Relaxed structures: Ta2NbRh2Co7

One point defect at a time was put into Ta2NbRh2Co7: Nb vacancy; Ta-on-Nb antisite. The perfect cell has 48 atoms. Its lattice was held, and the atoms relaxed.

Ta2NbRh2Co7 (P4mm), relaxed in r2SCAN:
{"group": "P4mm", "cell": {"a": 3.682, "c": 10.923}, "sites": [["Co", "1b", 0.5, 0.5, 0.6668], ["Co", "2c", 0, 0.5, 0.1666], ["Co", "2c", 0, 0.5, 0.5061], ["Co", "2c", 0, 0.5, 0.8273], ["Nb", "1a", 0, 0, 0.3356], ["Rh", "1b", 0.5, 0.5, 0.3363], ["Rh", "1b", 0.5, 0.5, 0.9968], ["Ta", "1a", 0, 0, 0.6668], ["Ta", "1a", 0, 0, 0.9976]]}

Ta2NbRh2Co7 (P4mm), relaxed in PBEsol:
{"group": "P4mm", "cell": {"a": 3.67, "c": 10.866}, "sites": [["Co", "1b", 0.5, 0.5, 0.6667], ["Co", "2c", 0, 0.5, 0.1669], ["Co", "2c", 0, 0.5, 0.5056], ["Co", "2c", 0, 0.5, 0.8276], ["Nb", "1a", 0, 0, 0.3355], ["Rh", "1b", 0.5, 0.5, 0.3362], ["Rh", "1b", 0.5, 0.5, 0.9971], ["Ta", "1a", 0, 0, 0.6667], ["Ta", "1a", 0, 0, 0.9978]]}

Ta2NbRh2Co7 (P4mm), relaxed in r2SCAN+rVV10:
{"group": "P4mm", "cell": {"a": 3.672, "c": 10.888}, "sites": [["Co", "1a", 0, 0, 0.6668], ["Co", "2c", 0, 0.5, 0.1666], ["Co", "2c", 0, 0.5, 0.5061], ["Co", "2c", 0, 0.5, 0.8273], ["Nb", "1b", 0.5, 0.5, 0.3356], ["Rh", "1a", 0, 0, 0.3363], ["Rh", "1a", 0, 0, 0.9968], ["Ta", "1b", 0.5, 0.5, 0.6668], ["Ta", "1b", 0.5, 0.5, 0.9976]]}

A neutral Nb vacancy in Ta2NbRh2Co7 (P4mm), 48-atom cell, relaxed in r2SCAN:
{"group": "I4mm", "cell": {"a": 7.363, "c": 21.847}, "sites": [["Co", "8c", 0.2495, 0.2495, 0.6667], ["Co", "8d", 0, 0.246, 0.4164], ["Co", "8d", 0, 0.2464, 0.2472], ["Co", "8d", 0, 0.2487, 0.7477], ["Co", "8d", 0, 0.2488, 0.916], ["Co", "8d", 0, 0.2517, 0.5866], ["Co", "8d", 0, 0.2518, 0.0862], ["Nb", "2a", 0, 0, 0.8321], ["Nb", "4b", 0, 0.5, 0.3322], ["Rh", "8c", 0.2378, 0.2378, 0.332], ["Rh", "8c", 0.2497, 0.2497, 0.0015], ["Ta", "2a", 0, 0, 0.0016], ["Ta", "2a", 0, 0, 0.1659], ["Ta", "2a", 0, 0, 0.5019], ["Ta", "2a", 0, 0, 0.6663], ["Ta", "4b", 0, 0.5, 0.1691], ["Ta", "4b", 0, 0.5, 0.4981]]}

A neutral Nb vacancy in Ta2NbRh2Co7 (P4mm), 48-atom cell, relaxed in PBEsol:
{"group": "I4mm", "cell": {"a": 7.341, "c": 21.731}, "sites": [["Co", "8c", 0.2496, 0.2496, 0.6667], ["Co", "8d", 0, 0.2454, 0.4161], ["Co", "8d", 0, 0.2459, 0.2476], ["Co", "8d", 0, 0.2487, 0.7481], ["Co", "8d", 0, 0.2489, 0.9157], ["Co", "8d", 0, 0.2516, 0.5865], ["Co", "8d", 0, 0.2517, 0.086], ["Nb", "2a", 0, 0, 0.8321], ["Nb", "4b", 0, 0.5, 0.3323], ["Rh", "8c", 0.2378, 0.2378, 0.3321], ["Rh", "8c", 0.2498, 0.2498, 0.0014], ["Ta", "2a", 0, 0, 0.0015], ["Ta", "2a", 0, 0, 0.1659], ["Ta", "2a", 0, 0, 0.5019], ["Ta", "2a", 0, 0, 0.6664], ["Ta", "4b", 0, 0.5, 0.169], ["Ta", "4b", 0, 0.5, 0.4982]]}

A neutral Nb vacancy in Ta2NbRh2Co7 (P4mm), 48-atom cell, relaxed in r2SCAN+rVV10:
{"group": "I4mm", "cell": {"a": 7.344, "c": 21.776}, "sites": [["Co", "8c", 0.2495, 0.2495, 0.6667], ["Co", "8d", 0, 0.2456, 0.4163], ["Co", "8d", 0, 0.246, 0.2473], ["Co", "8d", 0, 0.2487, 0.7478], ["Co", "8d", 0, 0.2488, 0.9159], ["Co", "8d", 0, 0.2518, 0.5866], ["Co", "8d", 0, 0.2519, 0.0861], ["Nb", "2a", 0, 0, 0.8321], ["Nb", "4b", 0, 0.5, 0.3322], ["Rh", "8c", 0.2374, 0.2374, 0.332], ["Rh", "8c", 0.2497, 0.2497, 0.0015], ["Ta", "2a", 0, 0, 0.0016], ["Ta", "2a", 0, 0, 0.1658], ["Ta", "2a", 0, 0, 0.502], ["Ta", "2a", 0, 0, 0.6664], ["Ta", "4b", 0, 0.5, 0.1691], ["Ta", "4b", 0, 0.5, 0.4982]]}

A neutral Ta-on-Nb antisite in Ta2NbRh2Co7 (P4mm), 48-atom cell, relaxed in r2SCAN:
{"group": "I4mm", "cell": {"a": 7.363, "c": 21.847}, "sites": [["Co", "8c", 0.25, 0.25, 0.1666], ["Co", "8d", 0, 0.2498, 0.4167], ["Co", "8d", 0, 0.2499, 0.247], ["Co", "8d", 0, 0.25, 0.9167], ["Co", "8d", 0, 0.25, 0.0863], ["Co", "8d", 0, 0.2501, 0.5864], ["Co", "8d", 0, 0.2501, 0.747], ["Nb", "2a", 0, 0, 0.8322], ["Nb", "4b", 0, 0.5, 0.3322], ["Rh", "8c", 0.25, 0.25, 0.3318], ["Rh", "8c", 0.25, 0.25, 0.5016], ["Ta", "2a", 0, 0, 0.0012], ["Ta", "2a", 0, 0, 0.1666], ["Ta", "2a", 0, 0, 0.3322], ["Ta", "2a", 0, 0, 0.5013], ["Ta", "2a", 0, 0, 0.6666], ["Ta", "4b", 0, 0.5, 0.0011], ["Ta", "4b", 0, 0.5, 0.1666]]}

A neutral Ta-on-Nb antisite in Ta2NbRh2Co7 (P4mm), 48-atom cell, relaxed in PBEsol:
{"group": "I4mm", "cell": {"a": 7.341, "c": 21.731}, "sites": [["Co", "8c", 0.25, 0.25, 0.1667], ["Co", "8d", 0, 0.25, 0.0862], ["Co", "8d", 0, 0.25, 0.5862], ["Co", "8d", 0, 0.25, 0.9166], ["Co", "8d", 0, 0.25, 0.4166], ["Co", "8d", 0, 0.2501, 0.7472], ["Co", "8d", 0, 0.2501, 0.2472], ["Nb", "2a", 0, 0, 0.8322], ["Nb", "4b", 0, 0.5, 0.3323], ["Rh", "8c", 0.2499, 0.2499, 0.8319], ["Rh", "8c", 0.25, 0.25, 0.5014], ["Ta", "2a", 0, 0, 0.0011], ["Ta", "2a", 0, 0, 0.1666], ["Ta", "2a", 0, 0, 0.3322], ["Ta", "2a", 0, 0, 0.5012], ["Ta", "2a", 0, 0, 0.6667], ["Ta", "4b", 0, 0.5, 0.0011], ["Ta", "4b", 0, 0.5, 0.1667]]}

A neutral Ta-on-Nb antisite in Ta2NbRh2Co7 (P4mm), 48-atom cell, relaxed in r2SCAN+rVV10:
{"group": "I4mm", "cell": {"a": 7.344, "c": 21.776}, "sites": [["Co", "8c", 0.25, 0.25, 0.1666], ["Co", "8d", 0, 0.2498, 0.4167], ["Co", "8d", 0, 0.2499, 0.247], ["Co", "8d", 0, 0.25, 0.9167], ["Co", "8d", 0, 0.25, 0.0863], ["Co", "8d", 0, 0.25, 0.5863], ["Co", "8d", 0, 0.2501, 0.747], ["Nb", "2a", 0, 0, 0.8322], ["Nb", "4b", 0, 0.5, 0.3322], ["Rh", "8c", 0.25, 0.25, 0.5016], ["Rh", "8c", 0.25, 0.25, 0.3318], ["Ta", "2a", 0, 0, 0.0012], ["Ta", "2a", 0, 0, 0.1666], ["Ta", "2a", 0, 0, 0.3321], ["Ta", "2a", 0, 0, 0.5013], ["Ta", "2a", 0, 0, 0.6666], ["Ta", "4b", 0, 0.5, 0.0011], ["Ta", "4b", 0, 0.5, 0.1666]]}
